WRe2P3 (P-6m2)

WRe2P3 was built from WMo2P3 (P-6m2; itself made from MoP by substitution) by replacing Mo by Re.

How was it computed?
We optimised the atoms and lattice with plane-wave PBE in VASP, keeping the symmetry. We then ran r2SCAN (GPAW) on the result. For comparison we relaxed it with the machine-learned potential PET-OMAD-S.

Computing times, on virtual CPUs of a shared server
Method | k-points | One run
PBE (VASP) | 11×11×2 | not given
r2SCAN (GPAW) | 11×11×2 | 7.2 min on 8 CPUs
PET-OMAD-S | n/a | under 1 s on 1 CPU
One run is the wall time to compute the 12-atom cell from scratch, at fixed geometry with those k-points, plus any analysis of its bands, orbitals and charges, which differs between methods.

The density of states is a broadened average over interpolated bands, and can be 20% or more from the value at the Fermi level itself. The formation energy's elemental references include orthorhombic P.

Where are the atoms?
The crystal is hexagonal (P-6m2). Its primitive cell in POSCAR format:
WRe2P3
1.0
2.8565 1.6492 0
-2.8565 1.6492 0
0 0 18.4649
P Re W
6 4 2
Direct
0.3333 0.6667 0
0.3333 0.6667 0.1704
0.3333 0.6667 0.3361
0.3333 0.6667 0.5
0.3333 0.6667 0.6639
0.3333 0.6667 0.8296
0 0 0.2548
0 0 0.4182
0 0 0.5818
0 0 0.7452
0 0 0.9134
0 0 0.0866

What does the calculation predict?
Formation energy (eV/atom): PBE gives −0.210, PET-OMAD-S gives −0.318
Volume per atom (Å³): PBE gives 14.50, PET-OMAD-S gives 14.08
Bulk modulus (GPa): PET-OMAD-S gives 262
Density of states within 0.4 eV of E_F (states/eV per atom): PBE gives 0.49, r2SCAN gives 0.44

It has no band gap in PBE, and the states at the Fermi level are mainly Re d.

What is known of its stability?
At 0 K, PET-OMAD-S finds no imaginary vibration in a supercell of 48 atoms.